Trigonal Nb3Mo3Co7 from first principles

The starting structure is that of Mo6Co7 (R-3m), with 1/2 of the Mo replaced by Nb in one ordered arrangement.

How was it computed?
Structure relaxed by LDA in the program VASP. Relaxed separately: the machine-learned potential MACE-MPA-0, r2SCAN (our DFT code) and PBE (our DFT code).

Computing times, on virtual CPUs of a shared Intel Xeon (Granite Rapids) server
Method | k-points | One run
LDA (VASP) | 8×8×8 | not given
PBE (our DFT code) | 8×8×8 | 1.8 min on 1 CPU
r2SCAN (our DFT code) | 8×8×8 | 85 s on 12 CPUs
MACE-MPA-0 | n/a | under 1 s on 1 CPU
One run is the wall time to compute the 13-atom cell from scratch, at fixed geometry with those k-points, plus any analysis of its bands, orbitals and charges, which differs between methods.

The density of states is a broadened average over interpolated bands, and can be 20% or more from the value at the Fermi level itself. The properties listed below are for a state with no moment on Co. The k-mesh alone can make changes of about 3% in the density of states, so its trend here is hardly resolved.

Where are the atoms?
The crystal is trigonal, R3m (No. 160, hexagonal axes), with a = 4.711 Å, c = 25.214 Å. Its sites are Co 9b (0.3319, 0.1659, 0.0768), 9b (0.3333, 0.1666, 0.2566), 3a (0, 0, 0.0002); Nb 3a (0, 0, 0.3477), 3a (0, 0, 0.8344), 3a (0, 0, 0.6519); Mo 3a (0, 0, 0.1654), 3a (0, 0, 0.5479), 3a (0, 0, 0.4521).

What is known of its stability?
At 0 K, LDA in our DFT code finds no imaginary vibration at the zone centre.

What does the calculation predict?
Property | Method and value
Formation energy (eV/atom) | LDA gives −0.213, MACE-MPA-0 gives −0.131, r2SCAN gives 0.004, PBE gives −0.137
Volume per atom (Å³) | LDA gives 12.42, MACE-MPA-0 gives 13.14, r2SCAN gives 12.89, PBE gives 13.16
Bulk modulus (GPa) | MACE-MPA-0 gives 212
Density of states within 0.4 eV of E_F (states/eV per atom) | LDA gives 1.18, r2SCAN gives 1.13, PBE gives 1.27
Highest phonon at Γ (cm⁻¹) | MACE-MPA-0 gives 267

It has no band gap in LDA.